Relaxed structures: PbSi3Ge4

Biaxial strain was applied to PbSi3Ge4 in the (0001) plane. Positive strain is tensile. Indices refer to the conventional cell of the ordered crystal (P3m1). The atoms and the rest of the lattice relaxed, so that the only stress is the imposed one.

PbSi3Ge4 (P3m1), -1.5% biaxial strain in the (0001) plane, relaxed in PBEsol (VASP):
{"group": "P3m1", "cell": {"a": 3.951, "c": 27.12}, "sites": [["Ge", "1a", 0, 0, 0.0459], ["Ge", "1a", 0, 0, 0.3106], ["Ge", "1a", 0, 0, 0.5458], ["Ge", "1a", 0, 0, 0.6914], ["Ge", "1a", 0, 0, 0.7813], ["Ge", "1b", "1/3", "2/3", 0.1627], ["Ge", "1c", "2/3", "1/3", 0.4285], ["Ge", "1c", "2/3", "1/3", 0.929], ["Pb", "1a", 0, 0, 0.2103], ["Pb", "1c", "2/3", "1/3", 0.8286], ["Si", "1a", 0, 0, 0.4574], ["Si", "1a", 0, 0, 0.9573], ["Si", "1b", "1/3", "2/3", 0.0748], ["Si", "1b", "1/3", "2/3", 0.575], ["Si", "1b", "1/3", "2/3", 0.6623], ["Si", "1c", "2/3", "1/3", 0.3392]]}

PbSi3Ge4 (P3m1), -3% biaxial strain in the (0001) plane, relaxed in PBEsol (VASP):
{"group": "P3m1", "cell": {"a": 3.891, "c": 27.433}, "sites": [["Ge", "1a", 0, 0, 0.0453], ["Ge", "1a", 0, 0, 0.3111], ["Ge", "1a", 0, 0, 0.5453], ["Ge", "1a", 0, 0, 0.6911], ["Ge", "1a", 0, 0, 0.78], ["Ge", "1b", "1/3", "2/3", 0.1616], ["Ge", "1c", "2/3", "1/3", 0.4284], ["Ge", "1c", "2/3", "1/3", 0.9289], ["Pb", "1a", 0, 0, 0.2115], ["Pb", "1c", "2/3", "1/3", 0.8295], ["Si", "1a", 0, 0, 0.4579], ["Si", "1a", 0, 0, 0.9578], ["Si", "1b", "1/3", "2/3", 0.0749], ["Si", "1b", "1/3", "2/3", 0.5751], ["Si", "1b", "1/3", "2/3", 0.6613], ["Si", "1c", "2/3", "1/3", 0.3403]]}

PbSi3Ge4 (P3m1), -4.5% biaxial strain in the (0001) plane, relaxed in PBEsol (VASP):
{"group": "P3m1", "cell": {"a": 3.831, "c": 27.812}, "sites": [["Ge", "1a", 0, 0, 0.0446], ["Ge", "1a", 0, 0, 0.3123], ["Ge", "1a", 0, 0, 0.5448], ["Ge", "1a", 0, 0, 0.6904], ["Ge", "1a", 0, 0, 0.7781], ["Ge", "1b", "1/3", "2/3", 0.1602], ["Ge", "1c", "2/3", "1/3", 0.4287], ["Ge", "1c", "2/3", "1/3", 0.9288], ["Pb", "1a", 0, 0, 0.213], ["Pb", "1c", "2/3", "1/3", 0.8301], ["Si", "1a", 0, 0, 0.4587], ["Si", "1a", 0, 0, 0.9583], ["Si", "1b", "1/3", "2/3", 0.0749], ["Si", "1b", "1/3", "2/3", 0.5752], ["Si", "1b", "1/3", "2/3", 0.66], ["Si", "1c", "2/3", "1/3", 0.342]]}

PbSi3Ge4 (P3m1), -4.5% biaxial strain in the (0001) plane, other dimensions held, relaxed in PBEsol (VASP):
{"group": "P3m1", "cell": {"a": 3.831, "c": 26.884}, "sites": [["Ge", "1a", 0, 0, 0.0454], ["Ge", "1a", 0, 0, 0.3105], ["Ge", "1a", 0, 0, 0.5454], ["Ge", "1a", 0, 0, 0.6915], ["Ge", "1a", 0, 0, 0.7805], ["Ge", "1b", "1/3", "2/3", 0.1617], ["Ge", "1c", "2/3", "1/3", 0.428], ["Ge", "1c", "2/3", "1/3", 0.9287], ["Pb", "1a", 0, 0, 0.2116], ["Pb", "1c", "2/3", "1/3", 0.8301], ["Si", "1a", 0, 0, 0.4577], ["Si", "1a", 0, 0, 0.9576], ["Si", "1b", "1/3", "2/3", 0.0749], ["Si", "1b", "1/3", "2/3", 0.5752], ["Si", "1b", "1/3", "2/3", 0.6617], ["Si", "1c", "2/3", "1/3", 0.3397]]}
